Monoclinic Ag2SiS3 from first principles

The starting structure is a calculated one from the Alexandria database (agm003417387).

Method
The geometry is from HSE06 (our DFT code, 420 eV cutoff) under symmetry constraints. Values from r2SCAN (our DFT code) and the machine-learned potential PET-OMat-S follow a separate relaxation.

Computing times, on virtual CPUs of a shared AMD EPYC server
Method | k-points | One run
HSE06 (our DFT code) | 5×5×4 | 73 s on 4 CPUs
HSE06 (VASP) | 3×3×3 | not given
r2SCAN (our DFT code) | 5×5×4 | 63 s on 1 CPU
HISS (our DFT code) | 3×3×3 | 46 s on 2 CPUs
PET-OMat-S | n/a | under 1 s on 1 CPU
One run is the wall time to compute the 12-atom cell from scratch, at fixed geometry with those k-points, plus any analysis of its bands, orbitals and charges, which differs between methods. Semilocal runs correct the energies, forces and stresses of HSE06 (VASP) for a coarse k-mesh, and a single run's time leaves them out.

The formation energy's elemental references include the S8 molecule.

Structure
The crystal is monoclinic (C2/c). Its primitive cell in extended XYZ format, in Å:
12
Lattice="5.6903 -3.6448 -0.0217 5.6903 3.6448 -0.0217 -0.6437 0 6.3262" pbc="T T T"
Si 5.529 -0.559 1.56
Si 5.207 0.559 4.723
S 5.529 -2.72 1.56
S 5.207 2.72 4.723
S 6.471 -0.478 6.115
S 4.266 0.478 0.168
S 3.944 -0.478 3.331
S 6.793 0.478 2.952
Ag 1.831 0.184 0.018
Ag 8.906 -0.184 6.265
Ag 9.228 0.184 3.102
Ag 1.509 -0.184 3.181

Stability
At 0 K, PBEsol in our DFT code finds it unstable, with imaginary vibration at the zone centre (down to 29i cm⁻¹).

Properties
Property | HSE06 | r2SCAN | PET-OMat-S
Band gap (eV) | 1.99 | 1.41 | n/a
Formation energy (eV/atom) | −0.386 | −0.384 | −0.298
Volume per atom (Å³) | 21.86 | 21.39 | 22.11
Bulk modulus (GPa) | n/a | n/a | 50
Harmonic-mean electron mass (m_e) | n/a | 0.219 | n/a
Highest TO phonon at Γ (cm⁻¹) | n/a | n/a | 518

In HSE06 the gap is indirect; the conduction edge is mainly Ag s and S s. Local-orbital LDA in the program CP2K disagrees on the band gap, giving 0.64 eV. The hybrid HISS in our DFT code disagrees on the band gap, giving 2.53 eV.